Relaxed structures: HfWO5

Shear strain was applied to HfWO5 between [010] and [001]. The strain is the decrease of the right angle between them, in hundredths of a radian. Indices refer to the conventional cell of the ordered crystal (Pm). Only the atoms relaxed in the strained cells.

HfWO5 (Pm), relaxed in AM05 (SIESTA) (doubtful: the cell's symmetry or starting geometry may have kept it from a lower structure):
{"group": "Pm", "cell": {"a": 6.391, "b": 3.767, "c": 7.517, "beta": 92.19}, "sites": [["Hf", "1a", 0.452, 0, 0.4669], ["Hf", "1a", 0.9766, 0, 0.2269], ["O", "1a", 0.1211, 0, 0.5214], ["O", "1a", 0.3074, 0, 0.1962], ["O", "1a", 0.3094, 0, 0.8549], ["O", "1a", 0.6652, 0, 0.2701], ["O", "1a", 0.7346, 0, 0.6309], ["O", "1a", 0.8373, 0, 0.9738], ["O", "1b", 0.0095, 0.5, 0.2827], ["O", "1b", 0.0164, 0.5, 0.7709], ["O", "1b", 0.4435, 0.5, 0.5382], ["O", "1b", 0.5486, 0.5, 0.0092], ["W", "1a", 0.5169, 0, 0.0263], ["W", "1a", 0.9874, 0, 0.7315]]}

HfWO5 (Pm), +1.2% shear strain between [010] and [001], relaxed in r2SCAN (VASP):
14
Lattice="-0.0015 -0.2408 6.3756 3.7808 0.0227 0.0001 0.0449 7.4957 0.0183" pbc="T T T"
O 1.909 5.783 0.126
O 3.799 3.898 0.793
O 0.028 1.38 1.943
O 0.038 6.307 2.016
O 1.903 3.906 2.847
Hf 3.795 3.418 2.896
W 0.074 0.066 3.308
O 1.905 -0.067 3.511
O 3.785 1.873 4.227
O 3.79 4.582 4.703
O 0.045 7.109 5.388
Hf 0.013 1.509 6.237
O 1.902 1.932 6.341
W 3.757 5.275 6.318

HfWO5 (Pm), +1.2% shear strain between [010] and [001], relaxed in PBEsol (VASP):
14
Lattice="-0.0015 -0.2558 6.3559 3.7792 0.0227 0 0.0449 7.4771 -0.0001" pbc="T T T"
O 1.915 5.763 0.108
O 3.8 3.877 0.788
O 0.018 1.371 1.936
O 0.039 6.295 1.969
O 1.906 3.899 2.828
Hf 3.796 3.401 2.883
W 0.042 0.054 3.313
O 1.899 -0.085 3.494
O 3.782 1.85 4.211
O 3.8 4.548 4.68
O 3.821 7.1 5.35
Hf 0.01 1.495 6.23
O 1.898 1.938 6.286
W 3.787 5.25 6.301

HfWO5 (Pm), +1.2% shear strain between [010] and [001], relaxed in AM05 (SIESTA):
14
Lattice="-0.0015 -0.2511 6.386 3.7669 0.0228 0 0.0447 7.5159 0.0069" pbc="T T T"
O 1.896 2.145 0.043
O 1.908 5.802 0.112
O 3.788 3.912 0.782
O 0.018 1.397 1.962
O 0.041 6.349 1.981
O 1.898 3.944 2.837
Hf 3.782 3.418 2.893
W 0.045 0.067 3.303
O 1.894 -0.062 3.505
O 3.771 1.881 4.248
O 3.785 4.578 4.699
O 0.043 7.108 5.355
Hf 0.012 1.46 6.24
W 3.767 5.273 6.314

HfWO5 (Pm), +2.4% shear strain between [010] and [001], relaxed in r2SCAN (VASP):
14
Lattice="-0.0031 -0.2408 6.3756 3.7808 0.0455 0.0001 0.0898 7.4957 0.0183" pbc="T T T"
O 1.941 5.798 0.125
O 3.825 3.921 0.791
O 0.038 1.38 1.944
O 0.08 6.307 2.016
O 1.923 3.917 2.848
Hf 3.816 3.441 2.894
W 0.078 0.066 3.306
O 1.908 -0.058 3.511
O 3.791 1.898 4.228
O 3.817 4.607 4.7
O 0.087 7.109 5.387
Hf 0.026 1.509 6.236
W 3.78 5.299 6.315
O 1.914 1.938 6.35

HfWO5 (Pm), +2.4% shear strain between [010] and [001], relaxed in PBEsol (VASP):
14
Lattice="-0.0031 -0.2558 6.3559 3.7792 0.0454 0 0.0897 7.4771 -0.0001" pbc="T T T"
O 1.947 5.776 0.108
O 0.046 3.854 0.787
O 0.027 1.373 1.937
O 0.082 6.297 1.966
O 1.927 3.912 2.825
Hf 3.817 3.424 2.883
W 0.042 0.055 3.312
O 1.901 -0.072 3.492
O 3.788 1.875 4.213
O 3.829 4.571 4.679
O 3.863 7.122 5.347
Hf 0.023 1.491 6.23
O 1.91 1.942 6.296
W 3.812 5.272 6.3

HfWO5 (Pm), +2.4% shear strain between [010] and [001], relaxed in AM05 (SIESTA):
14
Lattice="-0.0031 -0.2511 6.386 3.7669 0.0456 0 0.0894 7.5159 0.0069" pbc="T T T"
O 1.907 2.169 0.02
O 1.938 5.815 0.114
O 3.813 3.935 0.786
O 0.029 1.397 1.96
O 0.083 6.351 1.982
O 1.917 3.953 2.839
Hf 3.801 3.44 2.896
W 0.057 0.066 3.306
O 1.899 -0.056 3.507
O 3.775 1.899 4.245
O 3.811 4.599 4.702
O 0.085 7.108 5.357
Hf 0.023 1.462 6.243
W 3.79 5.295 6.317

HfWO5 (Pm), +3.6% shear strain between [010] and [001], relaxed in r2SCAN (VASP):
14
Lattice="-0.0046 -0.2408 6.3756 3.7808 0.0682 0.0002 0.1346 7.4957 0.0183" pbc="T T T"
O 1.973 5.812 0.126
O 3.849 3.944 0.792
O 0.048 1.382 1.944
O 0.123 6.31 2.012
O 1.943 3.93 2.847
Hf 3.836 3.464 2.895
W 0.085 0.066 3.306
O 1.911 -0.05 3.511
O 3.796 1.92 4.228
O 3.844 4.628 4.702
O 0.129 7.109 5.385
Hf 0.038 1.506 6.236
W 3.805 5.321 6.317
O 1.924 1.948 6.351

HfWO5 (Pm), +3.6% shear strain between [010] and [001], relaxed in PBEsol (VASP):
14
Lattice="-0.0046 -0.2558 6.3559 3.7792 0.068 0 0.1346 7.4771 -0.0001" pbc="T T T"
O 1.978 5.789 0.108
O 0.07 3.854 0.788
O 0.037 1.374 1.938
O 0.123 6.298 1.966
O 1.946 3.924 2.824
Hf 3.837 3.447 2.883
W 0.053 0.055 3.312
O 1.905 -0.063 3.492
O 3.792 1.898 4.214
O 3.856 4.593 4.68
O 3.905 7.144 5.345
Hf 0.034 1.489 6.23
O 1.92 1.953 6.294
W 3.834 5.295 6.301

HfWO5 (Pm), +3.6% shear strain between [010] and [001], relaxed in AM05 (SIESTA):
14
Lattice="-0.0046 -0.2511 6.386 3.7669 0.0684 0.0001 0.1341 7.5159 0.0069" pbc="T T T"
O 1.92 2.183 0.012
O 1.97 5.829 0.115
O 0.072 3.891 0.79
O 0.038 1.398 1.96
O 0.125 6.353 1.979
O 1.936 3.965 2.84
Hf 3.82 3.463 2.898
W 0.063 0.067 3.306
O 1.902 -0.047 3.507
O 3.779 1.92 4.245
O 3.839 4.619 4.704
O 0.128 7.108 5.356
Hf 0.036 1.459 6.244
W 3.813 5.317 6.319
